LaPdCuSn2 (P21/m)

The starting structure is a calculated one from the Open Quantum Materials Database.

Our DFT code relaxed the cell in r2SCAN, with our DFT code's soft PAW datasets, plane waves to 500 eV, Gaussian smearing of 0.1 eV. That geometry also served for the hybrid HSE06 (our DFT code). A copy was also relaxed with PBEsol (our DFT code) and the machine-learned potential PET-OMat-S.

Computing times, on virtual CPUs of a shared AMD EPYC server
Method | k-points | One run
r2SCAN (our DFT code) | 7×7×3 | 91 s on 1 CPU
r2SCAN (VASP) | 7×7×3 | not given
PBEsol (our DFT code) | 7×7×3 | 59 s on 1 CPU
MGGAC (VASP) | 7×7×3 | not given
r2SCAN+SOC (our DFT code) | 7×7×3 | 98 s on 2 CPUs
HSE06 (our DFT code) | 7×7×3 | 44 s on 8 CPUs
PET-OMat-S | n/a | under 1 s on 1 CPU
One run is the wall time to compute the 10-atom cell from scratch, at fixed geometry with those k-points, plus any analysis of its bands, orbitals and charges, which differs between methods.

HSE06 tends to make a metal's bands too wide and its moments too large, so a GGA is often nearer to measurement. The density of states is a broadened average over interpolated bands, and can be 20% or more from the value at the Fermi level itself.

data_LaPdCuSn2
_symmetry_space_group_name_H-M 'P21/m'
_symmetry_Int_Tables_number 11
_cell_length_a 4.551
_cell_length_b 4.507
_cell_length_c 10.789
_cell_angle_alpha 90
_cell_angle_beta 91.09
_cell_angle_gamma 90
loop_
_atom_site_label
_atom_site_fract_x
_atom_site_fract_y
_atom_site_fract_z
Cu1 0.2014 0.25 0.0002
Pd1 0.7472 0.25 0.3658
Sn1 0.7132 0.25 0.121
Sn2 0.2515 0.25 0.499
La1 0.2379 0.75 0.2377

At 0 K, PBEsol finds no imaginary vibration at the zone centre.

Property | r2SCAN | HSE06 | PBEsol | PET-OMat-S
Formation energy (eV/atom) | −0.692 | n/a | −0.684 | −0.661
Volume per atom (Å³) | 22.12 | n/a | 21.51 | 22.55
Bulk modulus (GPa) | n/a | n/a | 95 | 82
Density of states at E_F (states/eV per atom) | 0.42 | 0.35 | 0.47 | n/a
Shear modulus (GPa) | n/a | n/a | 29 | 23
Debye temperature from elasticity (K) | n/a | n/a | 225 | 201
Highest phonon at Γ (cm⁻¹) | n/a | n/a | 206 | 194

It has no band gap in r2SCAN. It has none in HSE06 either.